Relaxed structures: GaAl5As6

The amount of Si in GaAl5As6 was varied, by putting it in place of one As atom (site 4 of 6) in cells of 48 and 12 atoms. In each cell the atoms and the lattice relaxed.

Si substituting for As (site 4 of 6) in GaAl5As6 (P3m1), 4.17% Si, spin-polarized, relaxed in PBEsol (GPAW):
{"group": "P3m1", "cell": {"a": 8.007, "c": 19.852}, "sites": [["Al", "1a", 0, 0, 0.3318], ["Al", "1a", 0, 0, 0.6658], ["Al", "1a", 0, 0, 0.9988], ["Al", "1c", "2/3", "1/3", 0.1651], ["Al", "1c", "2/3", "1/3", 0.8323], ["Al", "3d", 0.001, 0.5005, 0.666], ["Al", "3d", 0.1666, 0.3333, 0.1653], ["Al", "3d", 0.1671, 0.3343, 0.8329], ["Al", "3d", 0.5001, 0.0002, 0.9991], ["Al", "3d", 0.5004, 0.0008, 0.3316], ["As", "1a", 0, 0, 0.2074], ["As", "1a", 0, 0, 0.8745], ["As", "1c", "2/3", "1/3", 0.041], ["As", "1c", "2/3", "1/3", 0.3746], ["As", "1c", "2/3", "1/3", 0.7076], ["As", "3d", 0.0029, 0.5014, 0.5411], ["As", "3d", 0.1666, 0.3333, 0.041], ["As", "3d", 0.1669, 0.3337, 0.7089], ["As", "3d", 0.1673, 0.3346, 0.3734], ["As", "3d", 0.5002, 0.0004, 0.2073], ["As", "3d", 0.5003, 0.0006, 0.8749], ["Ga", "1c", "2/3", "1/3", 0.4995], ["Ga", "3d", 0.1623, 0.3247, 0.4976], ["Si", "1a", 0, 0, 0.5435]]}
